Crystal record: CsYSnCl6 (P312)

The starting structure is a calculated one from the Alexandria database (agm005072786).

The geometry is from HSE06 (our DFT code, 420 eV cutoff) under symmetry constraints. Values from r2SCAN (our DFT code), r2SCAN+SOC (our DFT code) and the machine-learned potential SevenNet-l3i5 follow a separate relaxation.

Computing times, on virtual CPUs of a shared AMD EPYC server
Method | k-points | One run
HSE06 (our DFT code) | 4×4×4 | 2.1 min on 2 CPUs
r2SCAN (our DFT code) | 4×4×4 | 60 s on 1 CPU
r2SCAN+SOC (our DFT code) | 4×4×4 | 2.7 min on 8 CPUs
M05-2X (VASP) | 2×2×2 | not given
HSE06+BSE (VASP) | 4×4×4 | not given
SevenNet-l3i5 | n/a | under 1 s on 1 CPU
One run is the wall time to compute the 9-atom cell from scratch, at fixed geometry with those k-points, plus any analysis of its bands, orbitals and charges, which differs between methods. The time of a method with +BSE in its name includes its semilocal bands and screening, but not the run whose gap it borrows.

The crystal is trigonal (P312). Its primitive cell in POSCAR format:
CsYSnCl6
1.0
7.2799 0 0
-3.6399 6.3046 0
0 0 7.5521
Cl Y Sn Cs
6 1 1 1
Direct
0.0212 0.3861 0.2984
0.6139 0.635 0.2984
0.365 0.9788 0.2984
0.6139 0.9788 0.7016
0.365 0.3861 0.7016
0.0212 0.635 0.7016
0.3333 0.6667 0.5
0.6667 0.3333 0.5
0 0 0

Cs has 6 Cl at 3.55 Å; Y has 6 Cl at 2.65 Å; Sn has 6 Cl at 2.85 Å.

Property | Method and value
Band gap (eV) | HSE06 gives 4.81, r2SCAN gives 4.28, r2SCAN+SOC gives 4.08
Formation energy (eV/atom) | HSE06 gives −1.980, r2SCAN gives −2.088, SevenNet-l3i5 gives −1.881
Volume per atom (Å³) | HSE06 gives 38.51, r2SCAN gives 37.90, r2SCAN+SOC gives 37.93, SevenNet-l3i5 gives 39.61
Bulk modulus (GPa) | SevenNet-l3i5 gives 9
Shear modulus (GPa) | SevenNet-l3i5 gives 3
Debye temperature from elasticity (K) | SevenNet-l3i5 gives 102
Highest TO phonon at Γ (cm⁻¹) | HSE06 gives 252, r2SCAN gives 253, SevenNet-l3i5 gives 237

M05-2X typically makes a semiconductor's gap 2.1 eV too wide. The hybrid M05-2X in the program VASP disagrees on the band gap, giving 7.15 eV. Excitons were added by the Bethe-Salpeter equation (HSE06+BSE, in VASP), on PBEsol bands moved rigidly to the gap of HSE06. In tests, such excitons' binding energies lay up to 35% above those of published calculations. The ions are held still. In a polar crystal their screening weakens the real binding, at times severalfold if it is well under 1 eV. The equation's k-mesh and limited bands can put its refractive index 5% off, or 10% near the absorption edge. HSE06's gap is often 1 to 3 eV too narrow in a wide-gap crystal, and about 1 eV in a thin film, which puts the excitons too low by as much, and an index up to 15% too high. In HSE06+BSE, the lowest direct exciton's binding energy is 1.23 eV, the lowest bright exciton's energy is 3.64 eV and the mean refractive index at 589 nm is 1.96. The binding energy counts from the smallest direct gap, and that exciton is bright.

At 0 K, HSE06 finds no imaginary vibration at the zone centre, though PBEsol in our DFT code finds a vibration that is very soft or unstable.